Relaxed structures: CoCuSn2

Films of CoCuSn2 with (10-10) faces were cut to different thicknesses. Each has the bulk's composition, and bare surfaces. The in-plane lattice was held at the bulk's, and all atoms relaxed.

The (10-10) surface of CoCuSn2 (P-3m1), 3.4 Å film, relaxed in PBEsol (Quantum ESPRESSO):
4
Lattice="3.9736 0 0 0 5.0431 0 0 0 15.2969" pbc="T T F"
Sn 0 1.173 6.718
Co 1.987 0 7.648
Cu 1.987 2.522 7.648
Sn 0 3.87 8.579

The (10-10) surface of CoCuSn2 (P-3m1), 6.9 Å film, relaxed in PBEsol (Quantum ESPRESSO):
8
Lattice="3.9736 0 0 0 5.0431 0 0 0 18.7423" pbc="T T F"
Sn 0 1.255 6.702
Co 1.987 0.145 7.702
Cu 1.987 2.637 7.687
Sn 0 3.931 8.717
Sn 1.987 1.112 10.025
Co 0 4.898 11.04
Cu 0 2.406 11.056
Sn 1.987 3.788 12.04

The (10-10) surface of CoCuSn2 (P-3m1), 10.3 Å film, relaxed in PBEsol (Quantum ESPRESSO):
12
Lattice="3.9736 0 0 0 5.0431 0 0 0 22.1877" pbc="T T F"
Sn 0 1.194 6.673
Cu 1.987 2.604 7.644
Co 1.987 0.066 7.672
Sn 0 3.889 8.783
Sn 1.987 1.155 9.941
Co 0 0 11.094
Cu 0 2.522 11.094
Sn 1.987 3.888 12.246
Sn 0 1.154 13.405
Cu 1.987 2.439 14.543
Co 1.987 4.978 14.516
Sn 0 3.849 15.515

The (10-10) surface of CoCuSn2 (P-3m1), 13.8 Å film, relaxed in PBEsol (Quantum ESPRESSO):
16
Lattice="3.9736 0 0 0 5.0431 0 0 0 25.6331" pbc="T T F"
Sn 0 1.237 6.706
Co 1.987 0.099 7.674
Cu 1.987 2.629 7.658
Sn 0 3.913 8.76
Sn 1.987 1.143 9.97
Cu 0 2.529 11.069
Co 0 5.009 11.1
Sn 1.987 3.876 12.272
Sn 0 1.167 13.361
Co 1.987 0.034 14.533
Cu 1.987 2.514 14.564
Sn 0 3.9 15.663
Sn 1.987 1.131 16.873
Cu 0 2.415 17.975
Co 0 4.944 17.959
Sn 1.987 3.806 18.927
